Relaxed structures: NbPt6Zn

The Zn and Nb atoms of NbPt6Zn were arranged in different patterns on the sites that they share. All patterns used one cell of 24 atoms with 6 of these sites, and the atoms and the lattice relaxed.

NbPt6Zn (Cmmm), relaxed in PBEsol (VASP):
{"group": "Cmmm", "cell": {"a": 5.543, "b": 16.571, "c": 7.813}, "sites": [["Nb", "2d", 0, 0, 0.5], ["Nb", "4i", 0, 0.3298, 0], ["Pt", "2b", 0, 0.5, 0], ["Pt", "2c", 0, 0.5, 0.5], ["Pt", "4i", 0, 0.1661, 0], ["Pt", "4j", 0, 0.1654, 0.5], ["Pt", "8m", 0.25, 0.25, 0.2481], ["Pt", "16r", 0.2499, 0.4171, 0.2495], ["Zn", "2a", 0, 0, 0], ["Zn", "4j", 0, 0.3354, 0.5]]}

NbPt6Zn (Amm2), relaxed in PBEsol (VASP):
{"group": "Amm2", "cell": {"a": 7.793, "b": 5.546, "c": 16.609}, "sites": [["Nb", "2a", 0, 0, 0.3369], ["Nb", "2a", 0, 0, 0.6673], ["Nb", "2b", 0.5, 0, 0.6634], ["Pt", "2a", 0, 0, 0.1683], ["Pt", "2a", 0, 0, 0.5006], ["Pt", "2a", 0, 0, 0.8315], ["Pt", "2b", 0.5, 0, 0.1676], ["Pt", "2b", 0.5, 0, 0.5005], ["Pt", "2b", 0.5, 0, 0.8321], ["Pt", "8f", 0.2483, 0.248, 0.4159], ["Pt", "8f", 0.2497, 0.2472, 0.5843], ["Pt", "8f", 0.2498, 0.2488, 0.7496], ["Zn", "2a", 0, 0, 0.9977], ["Zn", "2b", 0.5, 0, 0.3357], ["Zn", "2b", 0.5, 0, 0.9992]]}
